Relaxed structures: ZrCu5

In ZrCu5, one Zr atom in 6 was replaced by Mo, Hf or Ta. All runs used one cell of 36 atoms, in which the atoms and the lattice relaxed.

ZrCu5 (P6/mmm), relaxed in r2SCAN (VASP):
{"group": "P6/mmm", "cell": {"a": 4.818, "c": 4.071}, "sites": [["Cu", "2c", "1/3", "2/3", 0], ["Cu", "3g", 0, 0.5, 0.5], ["Zr", "1a", 0, 0, 0]]}

ZrCu5 (P6/mmm), relaxed in PBEsol (VASP):
{"group": "P6/mmm", "cell": {"a": 4.794, "c": 4.053}, "sites": [["Cu", "2c", "1/3", "2/3", 0], ["Cu", "3g", 0, 0.5, 0.5], ["Zr", "1a", 0, 0, 0]]}

Mo substituting for Zr in ZrCu5 (P6/mmm), 1 in 6, relaxed in r2SCAN (VASP):
{"group": "P6/mmm", "cell": {"a": 8.291, "c": 8.153}, "sites": [["Cu", "6i", 0, 0.5, 0.2461], ["Cu", "6j", 0, 0.3243, 0], ["Cu", "6k", 0, 0.3349, 0.5], ["Cu", "12o", 0.166, 0.332, 0.251], ["Mo", "1a", 0, 0, 0], ["Zr", "1b", 0, 0, 0.5], ["Zr", "2c", "1/3", "2/3", 0], ["Zr", "2d", "1/3", "2/3", 0.5]]}

Mo substituting for Zr in ZrCu5 (P6/mmm), 1 in 6, relaxed in PBEsol (VASP):
{"group": "P6/mmm", "cell": {"a": 8.257, "c": 8.11}, "sites": [["Cu", "6i", 0, 0.5, 0.2461], ["Cu", "6j", 0, 0.3246, 0], ["Cu", "6k", 0, 0.3351, 0.5], ["Cu", "12o", 0.1659, 0.3319, 0.251], ["Mo", "1a", 0, 0, 0], ["Zr", "1b", 0, 0, 0.5], ["Zr", "2c", "1/3", "2/3", 0], ["Zr", "2d", "1/3", "2/3", 0.5]]}

Hf substituting for Zr in ZrCu5 (P6/mmm), 1 in 6, relaxed in r2SCAN (VASP):
{"group": "P6/mmm", "cell": {"a": 8.336, "c": 8.14}, "sites": [["Cu", "6i", 0, 0.5, 0.2491], ["Cu", "6j", 0, 0.3311, 0], ["Cu", "6k", 0, 0.3337, 0.5], ["Cu", "12o", 0.1664, 0.3328, 0.2501], ["Hf", "1a", 0, 0, 0], ["Zr", "1b", 0, 0, 0.5], ["Zr", "2c", "1/3", "2/3", 0], ["Zr", "2d", "1/3", "2/3", 0.5]]}

Hf substituting for Zr in ZrCu5 (P6/mmm), 1 in 6, relaxed in PBEsol (VASP):
{"group": "P6/mmm", "cell": {"a": 8.296, "c": 8.104}, "sites": [["Cu", "6i", 0, 0.5, 0.2491], ["Cu", "6j", 0, 0.3312, 0], ["Cu", "6k", 0, 0.3338, 0.5], ["Cu", "12o", 0.1664, 0.3328, 0.2502], ["Hf", "1a", 0, 0, 0], ["Zr", "1b", 0, 0, 0.5], ["Zr", "2c", "1/3", "2/3", 0], ["Zr", "2d", "1/3", "2/3", 0.5]]}

Ta substituting for Zr in ZrCu5 (P6/mmm), 1 in 6, relaxed in r2SCAN (VASP):
{"group": "P6/mmm", "cell": {"a": 8.305, "c": 8.151}, "sites": [["Cu", "6i", 0, 0.5, 0.2465], ["Cu", "6j", 0, 0.326, 0], ["Cu", "6k", 0, 0.3351, 0.5], ["Cu", "12o", 0.1658, 0.3317, 0.2509], ["Ta", "1a", 0, 0, 0], ["Zr", "1b", 0, 0, 0.5], ["Zr", "2c", "1/3", "2/3", 0], ["Zr", "2d", "1/3", "2/3", 0.5]]}

Ta substituting for Zr in ZrCu5 (P6/mmm), 1 in 6, relaxed in PBEsol (VASP):
{"group": "P6/mmm", "cell": {"a": 8.269, "c": 8.111}, "sites": [["Cu", "6i", 0, 0.5, 0.2466], ["Cu", "6j", 0, 0.3264, 0], ["Cu", "6k", 0, 0.3352, 0.5], ["Cu", "12o", 0.1658, 0.3317, 0.2509], ["Ta", "1a", 0, 0, 0], ["Zr", "1b", 0, 0, 0.5], ["Zr", "2c", "1/3", "2/3", 0], ["Zr", "2d", "1/3", "2/3", 0.5]]}
